Crystal record: Sn3Ge3C2 (R3m)

This crystal was built from Si (Fd-3m) by replacing 37.5% of the Si by Sn in an ordered pattern, then replacing Si by C, then replacing 60% of the C by Ge in an ordered pattern.

We optimised the atoms and lattice with plane-wave PBEsol in GPAW, keeping the symmetry. We then ran r2SCAN (VASP) on the result. For comparison we relaxed it with the machine-learned potential PET-MAD-S 1.6.

Computing times, on virtual CPUs of a shared server
Method | k-points | One run
PBEsol (GPAW) | 8×8×8 | 3.4 min on 2 CPUs
r2SCAN (VASP) | 8×8×8 | not given
PET-MAD-S 1.6 | n/a | under 1 s on 1 CPU
One run is the wall time to compute the 8-atom cell from scratch, at fixed geometry with those k-points, plus any analysis of its bands, orbitals and charges, which differs between methods.

A machine-learned potential finds that this structure, once disturbed, distorts and gains at least 63 meV per atom. The density of states is a broadened average over interpolated bands, and can be 20% or more from the value at the Fermi level itself. The formation energy's elemental references include diamond-cubic C.

data_Sn3Ge3C2
_symmetry_space_group_name_H-M 'R3m'
_symmetry_Int_Tables_number 160
_cell_length_a 7.756
_cell_length_b 7.756
_cell_length_c 9.659
_cell_angle_alpha 90
_cell_angle_beta 90
_cell_angle_gamma 120
loop_
_atom_site_label
_atom_site_fract_x
_atom_site_fract_y
_atom_site_fract_z
C1 0 0 0.3229
Sn1 0.0235 0.5118 0.2283
C2 0 0 0.4665
Ge1 0.2383 0.1191 0.1752

Formation energy (eV/atom): PBEsol gives 0.622, PET-MAD-S 1.6 gives 0.685
Volume per atom (Å³): PBEsol gives 20.97, PET-MAD-S 1.6 gives 20.77
Density of states within 0.4 eV of E_F (states/eV per atom): PBEsol gives 0.46, r2SCAN gives 0.42

It has no band gap in PBEsol.

At 0 K, local-orbital LDA in the program CP2K finds it unstable against strain. In PBEsol it is unstable against its elements.